Crystal record: MnNiAs2O6 (R3m)

This crystal was built from CoAsO3 (R3; itself made from BiNiO3 by substitution) by replacing Co by Mn, then replacing 50% of the Mn by Ni in an ordered pattern.

We optimised the atoms and lattice with plane-wave PBEsol in VASP, keeping the symmetry. We then ran rSCAN (VASP) on the result. For comparison we relaxed it with the machine-learned potential PET-OMat-S.

Computing times, on virtual CPUs of a shared server
Method | k-points | One run
PBEsol (VASP) | 7×7×7 | 4.4 min on 2 CPUs
rSCAN (VASP) | 7×7×7 | 6.4 min on 8 CPUs
PET-OMat-S | n/a | under 1 s on 1 CPU
One run is the wall time to compute the 10-atom cell from scratch, at fixed geometry with those k-points, plus any analysis of its bands, orbitals and charges, which differs between methods.

The formation energy's elemental references include antiferromagnetic fcc Mn. Bulk MnNiAs2O6 was computed with parallel spins. At its relaxed geometry under PBEsol, the lower of two antiparallel starts ends within 15 meV per magnetic atom, so the true order is left open.

Band gap (eV): PBEsol gives 0.61, rSCAN gives 0.87
Formation energy (eV/atom): PBEsol gives −1.199
Spin moment per atom (μB): PBEsol gives 0.50, rSCAN gives 0.50
Volume per atom (Å³): PBEsol gives 11.80, PET-OMat-S gives 12.81

In PBEsol the valence edge is mainly Ni d and O p. Local-orbital LDA in the program SIESTA disagrees on the band gap, giving 0.32 eV.

At 0 K, PBEsol finds it unstable, with imaginary vibration at the zone centre (down to 86i cm⁻¹).

The crystal is trigonal (R3m). Its primitive cell in extended XYZ format, in Å:
10
Lattice="5.3785 0 0 -2.6892 -4.6579 0 0 3.1053 -4.7114" pbc="T T T"
O 1.227 -3.814 -1.006
O -1.415 -2.288 -3.297
O 0 -1.688 -1.006
O 2.689 -0.081 -3.297
O -1.227 -3.814 -1.006
O 1.415 -2.288 -3.297
Ni 0 0 -0.075
Mn 0 -3.105 -2.355
As 0 0 -4.51
As 2.689 -1.553 -2.154